Si3GeS6Se2 (P1)

Si3GeS6Se2 was modelled from Si2S3Se (Cm) by replacing 25% of the Si by Ge in an ordered pattern.

How was it computed?
Structure relaxed by r2SCAN+D3(BJ) in our DFT code. Relaxed separately: the hybrid HSE06+D3(BJ) (our DFT code) and rVV10 (our DFT code).

Computing times, on virtual CPUs of a shared AMD EPYC server
Method | k-points | One run
r2SCAN+D3(BJ) (our DFT code) | 5×5×4 | 2.7 min on 1 CPU
rVV10 (our DFT code) | 5×5×4 | 1.9 min on 1 CPU
r2SCAN (VASP) | 5×5×4 | not given
DSH (our DFT code) | 3×3×2 | 2 min on 1 CPU
HSE06+D3(BJ) (our DFT code) | 3×3×2 | 2 min on 1 CPU
One run is the wall time to compute the 12-atom cell from scratch, at fixed geometry with those k-points, plus any analysis of its bands, orbitals and charges, which differs between methods. One run of DSH (our DFT code) leaves out the run for its permittivity. Semilocal runs correct the energies, forces and stresses of HSE06+D3(BJ) (our DFT code) for a coarse k-mesh, and a single run's time leaves them out.

The formation energy's elemental references include the S8 molecule. HSE06+D3(BJ) (our DFT code): In tests on layered crystals, this functional made a layer's own lattice about 1% too small, and put the layers about 3% too close. The HSE06+D3(BJ) k-mesh is coarse, which can put its gap about 0.05 eV off.

Where are the atoms?
The crystal is triclinic (P1). Its primitive cell in extended XYZ format, in Å:
12
Lattice="-5.519 -2.7534 0.0058 -2.7927 2.8126 -4.8144 2.9079 -5.7884 -5.0067" pbc="T T T"
Ge -2.721 -1.457 -4.876
Si -2.626 -7.137 -4.975
Si -2.777 1.451 -4.847
Si -2.682 -4.307 -4.936
S -4.288 -2.98 -4.461
S 1.346 -5.793 -4.568
S -3.058 -5.711 -6.504
S -3.161 0.071 -6.437
S -1.134 -2.915 -5.428
S -6.764 0.108 -5.308
Se -2.318 0.037 -3.118
Se -2.217 -5.741 -3.237

What does the calculation predict?
Property | r2SCAN+D3(BJ) | HSE06+D3(BJ) | rVV10
Band gap (eV) | 2.31 | 2.93 | 1.61
Formation energy (eV/atom) | −0.652 | −0.663 | −0.557
Volume per atom (Å³) | 25.72 | 24.46 | 25.82
Bulk modulus (GPa) | n/a | 18 | 18

In r2SCAN+D3(BJ) the gap is indirect; the valence edge is mainly S p and Se p; the conduction edge is mainly S p and Ge s. The hybrid DSH in our DFT code disagrees on the band gap, giving 3.98 eV.

What is known of its stability?
At 0 K, r2SCAN+D3(BJ) finds no imaginary vibration at the zone centre, though the machine-learned potential PET-MAD-S 1.6+D3(BJ) finds almost no stiffness against one strain.